Relaxed structures: W3MoS8

In W3MoS8, one Mo atom in 4 was replaced by Sc or V. All runs used one cell of 48 atoms, in which the atoms and the lattice relaxed.

Sc substituting for Mo in W3MoS8 (P-6m2), 1 in 4, spin-polarized, relaxed in r2SCAN+D3(BJ):
{"group": "P-6m2", "cell": {"a": 6.385, "c": 24.614}, "sites": [["Mo", "3j", 0.0095, 0.5048, 0], ["S", "2g", 0, 0, 0.1864], ["S", "2g", 0, 0, 0.3124], ["S", "2i", "2/3", "1/3", 0.0613], ["S", "2i", "2/3", "1/3", 0.437], ["S", "6n", 0.0001, 0.5, 0.1864], ["S", "6n", "1/6", 0.3333, 0.437], ["S", "6n", 0.1721, 0.3443, 0.0644], ["S", "6n", 0.5, 0, 0.3124], ["Sc", "1a", 0, 0, 0], ["W", "1b", 0, 0, 0.5], ["W", "2i", "2/3", "1/3", 0.2494], ["W", "3k", 0, 0.5, 0.5], ["W", "6n", 0.1667, 0.3334, 0.2494]]}

Sc substituting for Mo in W3MoS8 (P-6m2), 1 in 4, spin-polarized, relaxed in rVV10 (doubtful):
{"group": "P-6m2", "cell": {"a": 6.479, "c": 24.732}, "sites": [["Mo", "3j", 0.0073, 0.5037, 0], ["S", "2g", 0, 0, 0.1857], ["S", "2g", 0, 0, 0.313], ["S", "2i", "2/3", "1/3", 0.0622], ["S", "2i", "2/3", "1/3", 0.4363], ["S", "6n", 0.0001, 0.5001, 0.1857], ["S", "6n", 0.1667, 0.3333, 0.4363], ["S", "6n", 0.1715, 0.3431, 0.0645], ["S", "6n", 0.5, 0, 0.313], ["Sc", "1a", 0, 0, 0], ["W", "1b", 0, 0, 0.5], ["W", "2i", "2/3", "1/3", 0.2493], ["W", "3k", 0.5, 0, 0.5], ["W", "6n", 0.1667, 0.3333, 0.2494]]}

V substituting for Mo in W3MoS8 (P-6m2), 1 in 4, relaxed in r2SCAN+D3(BJ):
{"group": "P-6m2", "cell": {"a": 6.344, "c": 24.556}, "sites": [["Mo", "3j", 0.5002, 0.0003, 0], ["S", "2g", 0, 0, 0.1848], ["S", "2g", 0, 0, 0.3116], ["S", "2i", "2/3", "1/3", 0.0628], ["S", "2i", "2/3", "1/3", 0.4365], ["S", "6n", 0.0003, 0.5001, 0.1847], ["S", "6n", 0.1633, 0.3266, 0.0614], ["S", "6n", 0.1667, 0.3333, 0.4365], ["S", "6n", 0.5001, 0.0001, 0.3116], ["V", "1a", 0, 0, 0], ["W", "1b", 0, 0, 0.5], ["W", "2i", "2/3", "1/3", 0.2481], ["W", "3k", 0.5, 0, 0.5], ["W", "6n", 0.1667, 0.3333, 0.2482]]}

V substituting for Mo in W3MoS8 (P-6m2), 1 in 4, relaxed in rVV10:
{"group": "P-6m2", "cell": {"a": 6.436, "c": 24.746}, "sites": [["Mo", "3j", 0.5001, 0.0002, 0], ["S", "2g", 0, 0, 0.1845], ["S", "2g", 0, 0, 0.3124], ["S", "2i", "2/3", "1/3", 0.0633], ["S", "2i", "2/3", "1/3", 0.436], ["S", "6n", 0.0003, 0.5001, 0.1845], ["S", "6n", 0.1634, 0.3267, 0.0619], ["S", "6n", 0.1667, 0.3333, 0.436], ["S", "6n", 0.5001, 0.0001, 0.3123], ["V", "1a", 0, 0, 0], ["W", "1b", 0, 0, 0.5], ["W", "2i", "2/3", "1/3", 0.2483], ["W", "3k", 0.5, 0, 0.5], ["W", "6n", "1/6", 0.3333, 0.2484]]}
